Relaxed structures: Ni3Ag3Sn2

Biaxial strain was applied to Ni3Ag3Sn2 in the (110) plane. Positive strain is tensile. The atoms and the rest of the lattice relaxed, so that the only stress is the imposed one.

Ni3Ag3Sn2 (P-4m2), relaxed in LDA (CP2K):
{"group": "P-4m2", "cell": {"a": 4.203, "c": 6.673}, "sites": [["Ag", "1a", 0, 0, 0], ["Ag", "2g", 0, 0.5, 0.739], ["Ni", "1b", 0.5, 0.5, 0], ["Ni", "1c", 0.5, 0.5, 0.5], ["Ni", "1d", 0, 0, 0.5], ["Sn", "2g", 0, 0.5, 0.2715]]}

Ni3Ag3Sn2 (P-4m2), -1% biaxial strain in the (110) plane, relaxed in PBE (VASP):
{"group": "C222", "cell": {"a": 6.059, "b": 6.227, "c": 6.745}, "sites": [["Ag", "2a", 0, 0, 0], ["Ag", "4k", 0.25, 0.25, 0.26], ["Ni", "2b", 0, 0.5, 0], ["Ni", "2c", 0, 0.5, 0.5], ["Ni", "2d", 0, 0, 0.5], ["Sn", "4k", 0.25, 0.25, 0.7277]]}

Ni3Ag3Sn2 (P-4m2), -1% biaxial strain in the (110) plane, relaxed in LDA (CP2K):
{"group": "C222", "cell": {"a": 5.884, "b": 6.046, "c": 6.606}, "sites": [["Ag", "2a", 0, 0, 0], ["Ag", "4k", 0.25, 0.25, 0.2609], ["Ni", "2b", 0, 0.5, 0], ["Ni", "2c", 0, 0.5, 0.5], ["Ni", "2d", 0, 0, 0.5], ["Sn", "4k", 0.25, 0.25, 0.7287]]}

Ni3Ag3Sn2 (P-4m2), -2% biaxial strain in the (110) plane, relaxed in PBE (VASP):
{"group": "C222", "cell": {"a": 5.998, "b": 6.346, "c": 6.677}, "sites": [["Ag", "2a", 0, 0, 0], ["Ag", "4k", 0.25, 0.25, 0.2598], ["Ni", "2b", 0, 0.5, 0], ["Ni", "2c", 0, 0.5, 0.5], ["Ni", "2d", 0, 0, 0.5], ["Sn", "4k", 0.25, 0.25, 0.7278]]}

Ni3Ag3Sn2 (P-4m2), -2% biaxial strain in the (110) plane, relaxed in LDA (CP2K):
{"group": "C222", "cell": {"a": 5.825, "b": 6.163, "c": 6.539}, "sites": [["Ag", "2a", 0, 0, 0], ["Ag", "4k", 0.25, 0.25, 0.2608], ["Ni", "2b", 0, 0.5, 0], ["Ni", "2c", 0, 0.5, 0.5], ["Ni", "2d", 0, 0, 0.5], ["Sn", "4k", 0.25, 0.25, 0.7288]]}

Ni3Ag3Sn2 (P-4m2), -3% biaxial strain in the (110) plane, relaxed in PBE (VASP):
{"group": "C222", "cell": {"a": 5.937, "b": 6.469, "c": 6.609}, "sites": [["Ag", "2a", 0, 0, 0], ["Ag", "4k", 0.25, 0.25, 0.2596], ["Ni", "2b", 0, 0.5, 0], ["Ni", "2c", 0, 0.5, 0.5], ["Ni", "2d", 0, 0, 0.5], ["Sn", "4k", 0.25, 0.25, 0.7278]]}

Ni3Ag3Sn2 (P-4m2), -3% biaxial strain in the (110) plane, relaxed in LDA (CP2K):
{"group": "C222", "cell": {"a": 5.765, "b": 6.284, "c": 6.472}, "sites": [["Ag", "2a", 0, 0, 0], ["Ag", "4k", 0.25, 0.25, 0.2606], ["Ni", "2b", 0, 0.5, 0], ["Ni", "2c", 0, 0.5, 0.5], ["Ni", "2d", 0, 0, 0.5], ["Sn", "4k", 0.25, 0.25, 0.7288]]}

Ni3Ag3Sn2 (P-4m2), -3% biaxial strain in the (110) plane, other dimensions held, relaxed in PBE (VASP):
{"group": "C222", "cell": {"a": 5.937, "b": 6.12, "c": 6.609}, "sites": [["Ag", "2a", 0, 0, 0], ["Ag", "4k", 0.25, 0.25, 0.2598], ["Ni", "2b", 0, 0.5, 0], ["Ni", "2c", 0, 0.5, 0.5], ["Ni", "2d", 0, 0, 0.5], ["Sn", "4k", 0.25, 0.25, 0.7295]]}

Ni3Ag3Sn2 (P-4m2), -3% biaxial strain in the (110) plane, other dimensions held, relaxed in LDA (CP2K):
{"group": "C222", "cell": {"a": 5.765, "b": 5.944, "c": 6.472}, "sites": [["Ag", "2a", 0, 0, 0], ["Ag", "4k", 0.25, 0.25, 0.2605], ["Ni", "2b", 0, 0.5, 0], ["Ni", "2c", 0, 0.5, 0.5], ["Ni", "2d", 0, 0, 0.5], ["Sn", "4k", 0.25, 0.25, 0.7302]]}
